Crystal record: In5P3AsSb (R3m)

The starting structure is that of InP (F-43m), with 1/5 of the P replaced by As and 1/5 of the P replaced by Sb in one ordered arrangement.

We optimised the atoms and lattice with plane-wave PBE in VASP, keeping the symmetry. For comparison we relaxed it with the machine-learned potential PET-MAD-S 1.6.

Computing times, on virtual CPUs of a shared server
Method | k-points | One run
PBE (VASP) | 7×7×7 | 7.4 min on 1 CPU
PET-MAD-S 1.6 | n/a | under 1 s on 1 CPU
One run is the wall time to compute the 10-atom cell from scratch, at fixed geometry with those k-points, plus any analysis of its bands, orbitals and charges, which differs between methods.

The formation energy's elemental references include orthorhombic P.

The crystal is trigonal (R3m). Its primitive cell in POSCAR format:
In5P3AsSb
1.0
2.1685 3.7559 0
-2.1685 3.7559 0
0 -2.5039 17.7847
P As In Sb
3 1 5 1
Direct
0.9476 0.9476 0.8428
0.5507 0.5507 0.6521
0.1538 0.1538 0.4613
0.3466 0.3466 0.0397
0.996 0.996 0.9881
0.5992 0.5992 0.7976
0.2024 0.2024 0.6071
0.8055 0.8055 0.4166
0.3964 0.3964 0.1891
0.7519 0.7519 0.2556

At 0 K, PBE finds no imaginary vibration at the zone centre.

Property | Method and value
Formation energy (eV/atom) | PBE gives −0.178, PET-MAD-S 1.6 gives −0.317
Volume per atom (Å³) | PBE gives 28.97, PET-MAD-S 1.6 gives 27.92
Bulk modulus (GPa) | PBE gives 51, PET-MAD-S 1.6 gives 58
Shear modulus (GPa) | PBE gives 15, PET-MAD-S 1.6 gives 26
Highest TO phonon at Γ (cm⁻¹) | PBE gives 303, PET-MAD-S 1.6 gives 326

It has no band gap in PBE.